Computed properties of Nb6MoZn (I4/mmm)

Nb6MoZn was modelled from Nb6WZn (I4/mmm) by replacing W by Mo.

The geometry is from r2SCAN (500 eV cutoff) under symmetry constraints. Values from the hybrid HSE06 follow a separate relaxation.

Computing times, on virtual CPUs of a shared AMD EPYC server
Method | k-points | One run
r2SCAN | 9×9×9 | 77 s on 1 CPU
r2SCAN+SOC | 9×9×9 | 76 s on 2 CPUs
HSEsol | 7×7×7 | 31 s on 8 CPUs
HSE06 | 7×7×7 | 34 s on 8 CPUs
One run is the wall time to compute the 8-atom cell from scratch, at fixed geometry with those k-points, plus any analysis of its bands, orbitals and charges, which differs between methods.

The resistivity is only the part that phonons cause in a perfect, ordered crystal, by the Boltzmann equation with harmonic phonons and no thermal expansion. In tests, half of 74 compounds measured 1.1 to 2 times r2SCAN's value, or 1.2 to 2.1 times PBEsol's, in part from their defects. A quarter measured more, carbides often several times as much, and a few about a third less than was computed. With a mean free path under about 3 nm a real metal's resistivity begins to saturate. That is left out, and may be why PBEsol puts titanium's and vanadium's about 25% high. Vanadium's is 60% high in r2SCAN, which makes its coupling too strong. The mean over directions is the inverse of the mean conductivity, and is near a polycrystal's value. HSE06 tends to make a metal's bands too wide and its moments too large, so a GGA is often nearer to measurement.

The crystal is tetragonal (I4/mmm). Its primitive cell in extended XYZ format, in Å:
8
Lattice="0 -4.6229 0 -4.6229 0 0 2.3114 -2.3114 -6.4739" pbc="T T T"
Zn -2.311 -2.311 0
Nb -2.311 -2.311 -3.244
Nb 0 -4.623 -3.23
Nb -2.311 -4.623 -4.877
Nb 0 -2.311 -1.597
Nb 0 -2.311 -4.877
Nb -2.311 -4.623 -1.597
Mo 0 0 0

Formation energy (eV/atom): r2SCAN gives 0.011, HSE06 gives 0.017
Volume per atom (Å³): r2SCAN gives 17.29, HSE06 gives 17.14
Resistivity from phonons at 300 K (mean over directions), in μΩ cm: r2SCAN gives 54.7

It has no band gap in r2SCAN, and the states at the Fermi level are mainly Nb d. It has none in HSEsol or HSE06 either.

At 0 K, r2SCAN finds no imaginary vibration in a supercell of 216 atoms.